Relaxed structures: NaScAs2O7

One point defect at a time was put into NaScAs2O7: O vacancy (site 1 of 4); O vacancy (site 2 of 4); As vacancy. The perfect cell has 33 atoms. Its lattice was held, and the atoms relaxed.

NaScAs2O7 (C2), relaxed in r2SCAN+D3(BJ):
{"group": "C2", "cell": {"a": 6.933, "b": 8.7, "c": 4.815, "beta": 101.89}, "sites": [["As", "4c", 0.215, 0.7168, 0.4147], ["Na", "2a", 0, 0.0001, 0], ["O", "2b", 0, 0.7933, 0.5], ["O", "4c", 0.1224, 0.2049, 0.2795], ["O", "4c", 0.1701, 0.5479, 0.2528], ["O", "4c", 0.238, 0.355, 0.8026], ["Sc", "2a", 0, 0.386, 0]]}

A neutral O vacancy (site 1 of 4) in NaScAs2O7 (C2), 33-atom cell, relaxed in HSE06:
{"group": "C2", "cell": {"a": 13.049, "b": 8.767, "c": 7.596, "beta": 95.11}, "sites": [["As", "4c", 0.0644, 0.2817, 0.2796], ["As", "4c", 0.0836, 0.7882, 0.4065], ["As", "4c", 0.2353, 0.7808, 0.9426], ["Na", "2a", 0, 0.9985, 0], ["Na", "4c", 0.1892, 0.4945, 0.6728], ["O", "4c", 0.0264, 0.1487, 0.7578], ["O", "4c", 0.03, 0.4498, 0.1938], ["O", "4c", 0.0431, 0.7905, 0.1901], ["O", "4c", 0.1168, 0.2937, 0.4871], ["O", "4c", 0.1365, 0.9575, 0.469], ["O", "4c", 0.1453, 0.6476, 0.9035], ["O", "4c", 0.1622, 0.2026, 0.1617], ["O", "4c", 0.1757, 0.6545, 0.444], ["O", "4c", 0.2026, 0.949, 0.8545], ["O", "4c", 0.2235, 0.2901, 0.8444], ["Sc", "2a", 0, 0.6153, 0], ["Sc", "4c", 0.1731, 0.1182, 0.6627]]}

A neutral O vacancy (site 1 of 4) in NaScAs2O7 (C2), 33-atom cell, relaxed in PBEsol:
{"group": "C2", "cell": {"a": 13.018, "b": 8.757, "c": 7.603, "beta": 95.1}, "sites": [["As", "4c", 0.0639, 0.2817, 0.282], ["As", "4c", 0.0851, 0.7884, 0.4036], ["As", "4c", 0.2349, 0.7808, 0.9428], ["Na", "2a", 0, 0.9998, 0], ["Na", "4c", 0.191, 0.4958, 0.6728], ["O", "4c", 0.0268, 0.1457, 0.7567], ["O", "4c", 0.0293, 0.4513, 0.1947], ["O", "4c", 0.0451, 0.7914, 0.1851], ["O", "4c", 0.1163, 0.2958, 0.4913], ["O", "4c", 0.1386, 0.9596, 0.4666], ["O", "4c", 0.1442, 0.6456, 0.9021], ["O", "4c", 0.1624, 0.1984, 0.1635], ["O", "4c", 0.1783, 0.6532, 0.4416], ["O", "4c", 0.2016, 0.951, 0.8548], ["O", "4c", 0.223, 0.2907, 0.843], ["Sc", "2a", 0, 0.6143, 0], ["Sc", "4c", 0.1732, 0.1179, 0.6629]]}

A neutral O vacancy (site 1 of 4) in NaScAs2O7 (C2), 33-atom cell, relaxed in r2SCAN:
{"group": "C2", "cell": {"a": 13.019, "b": 8.74, "c": 7.603, "beta": 95.1}, "sites": [["As", "4c", 0.0643, 0.2813, 0.281], ["As", "4c", 0.0844, 0.7891, 0.4041], ["As", "4c", 0.2354, 0.7802, 0.9428], ["Na", "2a", 0, 0.0002, 0], ["Na", "4c", 0.1903, 0.4954, 0.6725], ["O", "4c", 0.0263, 0.1464, 0.7556], ["O", "4c", 0.0293, 0.45, 0.1946], ["O", "4c", 0.0443, 0.7923, 0.187], ["O", "4c", 0.1173, 0.2958, 0.4884], ["O", "4c", 0.1387, 0.9591, 0.4654], ["O", "4c", 0.1453, 0.6457, 0.9031], ["O", "4c", 0.1617, 0.1995, 0.1616], ["O", "4c", 0.1764, 0.6536, 0.442], ["O", "4c", 0.2024, 0.9492, 0.8539], ["O", "4c", 0.2232, 0.2912, 0.8441], ["Sc", "2a", 0, 0.6148, 0], ["Sc", "4c", 0.1737, 0.1182, 0.6624]]}

A neutral O vacancy (site 1 of 4) in NaScAs2O7 (C2), 33-atom cell, relaxed in r2SCAN+D3(BJ):
{"group": "C2", "cell": {"a": 12.973, "b": 8.7, "c": 7.583, "beta": 95.01}, "sites": [["As", "4c", 0.0636, 0.2808, 0.2813], ["As", "4c", 0.0838, 0.7901, 0.4037], ["As", "4c", 0.236, 0.78, 0.9434], ["Na", "2a", 0, 0.001, 0], ["Na", "4c", 0.1884, 0.4954, 0.6724], ["O", "4c", 0.0269, 0.1448, 0.7543], ["O", "4c", 0.0274, 0.4501, 0.1955], ["O", "4c", 0.0435, 0.7931, 0.1865], ["O", "4c", 0.1178, 0.2964, 0.4881], ["O", "4c", 0.1396, 0.96, 0.4637], ["O", "4c", 0.1458, 0.6448, 0.9037], ["O", "4c", 0.1603, 0.1988, 0.1593], ["O", "4c", 0.1752, 0.653, 0.4422], ["O", "4c", 0.2032, 0.9491, 0.8529], ["O", "4c", 0.2236, 0.292, 0.8429], ["Sc", "2a", 0, 0.6149, 0], ["Sc", "4c", 0.1748, 0.1181, 0.6616]]}

A neutral O vacancy (site 2 of 4) in NaScAs2O7 (C2), 33-atom cell, relaxed in HSE06:
32
Lattice="-5.9537 0 -4.7175 -4.4913 4.3833 4.7326 4.4913 4.3833 -4.7326" pbc="T T T"
O -2.989 6.234 -6.05
O 0.03 4.804 -5.893
O -4.079 3.11 -5.646
Na -2.25 4.315 -5.109
Sc 1.058 3.395 -4.73
O -0.894 3.111 -3.79
O -4.203 7.388 -3.764
O 1.858 4.815 -3.459
O -5.326 1.819 -3.371
O -5.077 4.765 -3.434
As -1.428 1.926 -2.753
As -4.895 6.255 -2.751
As 2.024 6.3 -2.724
O -6.461 6.973 -2.394
O -2.972 2.567 -2.205
O 0.52 6.939 -2.204
As -1.193 6.243 -2.043
As -8.054 6.336 -1.983
As -4.561 1.905 -1.906
O -0.543 1.803 -1.352
O -4.1 6.189 -1.3
O -7.876 4.852 -1.244
O -0.924 4.852 -1.065
O -1.659 7.448 -0.896
O -5.111 3.04 -0.794
Sc -6.996 3.51 -0.096
Na -3.304 4.387 -0.136
Sc -0.036 3.398 -0.006
O -1.863 3.05 0.942
O -6.183 4.853 1.218
O -2.941 6.197 1.323
Na -4.432 4.327 4.628

A neutral O vacancy (site 2 of 4) in NaScAs2O7 (C2), 33-atom cell, relaxed in PBEsol:
32
Lattice="-5.9579 0 -4.7231 -4.4809 4.3786 4.7211 4.4809 4.3786 -4.7211" pbc="T T T"
O -2.974 6.222 -6.041
O 0.002 4.774 -5.891
O -4.093 3.128 -5.648
Na -2.262 4.306 -5.097
Sc 1.043 3.4 -4.727
O -0.889 3.136 -3.781
O -4.19 7.389 -3.769
O 1.86 4.793 -3.458
O -5.333 1.806 -3.397
O -5.058 4.731 -3.437
As -4.891 6.239 -2.754
As -1.416 1.926 -2.745
As 2.026 6.293 -2.714
O -6.469 6.999 -2.432
O -2.968 2.595 -2.185
O 0.515 6.963 -2.19
As -1.212 6.233 -2.057
As -8.073 6.332 -2.008
As -4.572 1.898 -1.915
O -0.518 1.785 -1.336
O -7.879 4.833 -1.267
O -4.094 6.171 -1.287
O -0.933 4.84 -1.053
O -1.675 7.458 -0.909
O -5.11 3.042 -0.78
Sc -6.993 3.516 -0.111
Na -3.303 4.366 -0.149
Na 0.051 8.682 -0.081
Sc -0.037 3.396 -0.008
O -1.849 3.06 0.932
O -6.168 4.839 1.199
O -2.966 6.175 1.294

A neutral O vacancy (site 2 of 4) in NaScAs2O7 (C2), 33-atom cell, relaxed in r2SCAN:
32
Lattice="-5.9582 0 -4.7232 -4.4812 4.3699 4.7213 4.4812 4.3699 -4.7213" pbc="T T T"
O -2.988 6.203 -6.043
O 0.01 4.775 -5.897
O -4.093 3.116 -5.657
Na -2.248 4.289 -5.118
Sc 1.045 3.387 -4.725
O -0.893 3.122 -3.774
O -4.205 7.375 -3.758
O 1.851 4.799 -3.454
O -5.324 1.801 -3.391
O -5.075 4.739 -3.435
As -1.423 1.924 -2.743
As -4.901 6.233 -2.748
As 2.023 6.284 -2.709
O -6.471 6.972 -2.417
O -2.97 2.578 -2.194
O 0.52 6.941 -2.178
As -1.199 6.228 -2.064
As -8.065 6.314 -2.001
As -4.564 1.896 -1.92
O -0.537 1.782 -1.339
O -7.88 4.83 -1.253
O -4.113 6.157 -1.288
O -0.939 4.838 -1.072
O -1.67 7.438 -0.918
O -5.105 3.036 -0.799
Na -3.293 4.362 -0.161
Sc -6.988 3.497 -0.098
Sc -0.037 3.39 -0.007
O -1.856 3.057 0.947
O -6.169 4.837 1.208
O -2.946 6.158 1.306
Na -4.413 4.296 4.617

A neutral O vacancy (site 2 of 4) in NaScAs2O7 (C2), 33-atom cell, relaxed in r2SCAN+D3(BJ):
32
Lattice="-5.9381 0 -4.7153 -4.4619 4.3498 4.7082 4.4619 4.3498 -4.7082" pbc="T T T"
O -2.976 6.169 -6.026
O -0.008 4.745 -5.883
O -4.081 3.114 -5.653
Na -2.256 4.277 -5.073
Sc 1.034 3.372 -4.715
O -0.889 3.119 -3.756
O -4.187 7.35 -3.744
O 1.851 4.776 -3.452
O -5.306 1.786 -3.395
O -5.038 4.713 -3.438
As -1.41 1.913 -2.732
As -4.882 6.204 -2.743
As 2.018 6.256 -2.7
O -6.452 6.942 -2.43
O -2.957 2.563 -2.189
O 0.516 6.912 -2.172
As -1.2 6.202 -2.074
As -8.041 6.286 -2.005
As -4.552 1.883 -1.922
O -0.529 1.766 -1.328
O -4.107 6.121 -1.279
O -7.854 4.808 -1.25
O -0.946 4.815 -1.078
O -1.67 7.412 -0.931
O -5.083 3.027 -0.804
Na -3.281 4.337 -0.165
Sc -6.957 3.481 -0.097
Na 0.064 8.619 -0.096
Sc -0.035 3.378 -0.01
O -1.845 3.054 0.95
O -6.126 4.81 1.201
O -2.943 6.121 1.297

A neutral As vacancy in NaScAs2O7 (C2), 33-atom cell, spin-polarized, relaxed in HSE06:
32
Lattice="-5.9537 0 -4.7175 -4.4913 4.3833 4.7326 4.4913 4.3833 -4.7326" pbc="T T T"
O -3.093 6.265 -6.04
O -0.2 4.618 -5.84
O -4.112 3.023 -5.59
Sc 1.109 3.409 -4.722
Sc -5.934 3.497 -4.712
Na -2.324 4.304 -4.688
O -4.507 7.363 -3.797
O 1.967 4.848 -3.539
O -5.515 1.739 -3.406
O -5.045 4.735 -3.38
O -1.916 6.253 -3.379
O -0.485 3.251 -3.184
As 2.118 6.327 -2.805
As -4.898 6.223 -2.656
O -2.901 1.7 -2.594
O 0.518 7.004 -2.507
O -0.364 2.555 -2.098
As -4.601 1.669 -1.996
As -1.038 6.405 -1.971
O -6.405 6.765 -1.984
As -8.062 6.233 -1.923
O -8.134 4.699 -1.286
O -3.962 6.194 -1.279
O -0.847 5.041 -1.055
O -4.897 2.97 -0.993
O -1.577 7.676 -1.031
Na -3.391 4.391 -0.04
Sc -7.143 3.455 0.122
O -1.819 3.061 0.81
O -2.64 6.249 1.225
O -7.046 4.968 1.342
Na -4.383 4.44 4.584

A neutral As vacancy in NaScAs2O7 (C2), 33-atom cell, spin-polarized, relaxed in PBEsol:
32
Lattice="-5.9579 0 -4.7231 -4.4809 4.3786 4.7211 4.4809 4.3786 -4.7211" pbc="T T T"
O -3.134 6.255 -6.025
O -0.209 4.616 -5.817
O -4.11 3.036 -5.571
Sc 1.127 3.412 -4.735
Sc -5.933 3.515 -4.724
Na -2.331 4.268 -4.678
O -4.531 7.38 -3.778
O 2.018 4.827 -3.561
O -5.561 1.752 -3.404
O -5.016 4.706 -3.381
O -1.969 6.219 -3.414
O -0.419 3.203 -3.185
As 2.129 6.327 -2.823
O -2.887 1.728 -2.623
As -4.878 6.203 -2.636
O 0.497 7.025 -2.611
O -0.271 2.51 -2.082
As -4.63 1.694 -1.985
As -1.051 6.396 -2.015
As -8.077 6.215 -1.93
O -6.379 6.709 -1.87
O -8.212 4.656 -1.315
O -3.905 6.167 -1.263
O -0.796 5.031 -1.093
O -1.577 7.699 -1.084
O -4.965 3.001 -0.973
Sc -7.161 3.457 0.093
Na -3.52 4.393 0.117
O -1.817 3.089 0.769
O -2.545 6.26 1.175
O -7.057 4.98 1.294
Na -4.413 4.438 4.607

A neutral As vacancy in NaScAs2O7 (C2), 33-atom cell, spin-polarized, relaxed in r2SCAN:
32
Lattice="-5.9582 0 -4.7232 -4.4812 4.3699 4.7213 4.4812 4.3699 -4.7213" pbc="T T T"
O -3.068 6.216 -6.02
O -0.251 4.595 -5.821
O -4.115 2.986 -5.602
Sc 1.054 3.395 -4.694
Sc -5.942 3.461 -4.718
Na -2.378 4.285 -4.653
O -4.451 7.372 -3.83
O 1.87 4.823 -3.478
O -5.521 1.707 -3.43
O -5.002 4.72 -3.421
O -1.893 6.227 -3.366
O -0.531 3.236 -3.143
As 2.099 6.304 -2.758
As -4.878 6.225 -2.706
O -2.901 1.716 -2.566
O 0.52 7.033 -2.398
O -6.411 6.815 -2.113
As -4.63 1.654 -2
O -0.404 2.531 -2.044
As -8.039 6.206 -1.972
As -1.055 6.397 -1.931
O -8.035 4.665 -1.335
O -3.991 6.177 -1.29
O -4.931 2.973 -1.001
O -0.892 5.023 -1.013
O -1.612 7.676 -1
Na -3.333 4.366 -0.125
Sc -7.048 3.454 0.093
O -1.829 3.034 0.821
O -2.699 6.192 1.21
O -6.997 4.982 1.324
Na -4.291 4.419 4.462

A neutral As vacancy in NaScAs2O7 (C2), 33-atom cell, spin-polarized, relaxed in r2SCAN+D3(BJ):
32
Lattice="-5.9381 0 -4.7153 -4.4619 4.3498 4.7082 4.4619 4.3498 -4.7082" pbc="T T T"
O -3.04 6.175 -6
O -0.278 4.569 -5.8
O -4.095 2.96 -5.595
Sc -5.921 3.434 -4.71
Sc 1.022 3.377 -4.671
Na -2.398 4.262 -4.611
O -4.407 7.355 -3.838
O -5.503 1.688 -3.432
O -4.95 4.696 -3.437
O 1.817 4.797 -3.441
O -1.874 6.199 -3.35
O -0.562 3.216 -3.117
As -4.849 6.205 -2.726
As 2.086 6.274 -2.732
O -2.892 1.71 -2.545
O 0.522 7.021 -2.345
O -6.395 6.81 -2.192
As -4.623 1.64 -1.997
O -0.424 2.512 -2.019
As -8.002 6.174 -1.991
As -1.057 6.377 -1.907
O -7.957 4.636 -1.354
O -3.997 6.149 -1.29
O -4.917 2.966 -1.003
O -0.905 5.002 -0.989
O -1.623 7.655 -0.982
Na -3.292 4.339 -0.168
Sc -6.98 3.446 0.082
O -1.826 3.011 0.822
O -2.728 6.142 1.203
O -6.946 4.979 1.314
Na -4.245 4.399 4.411
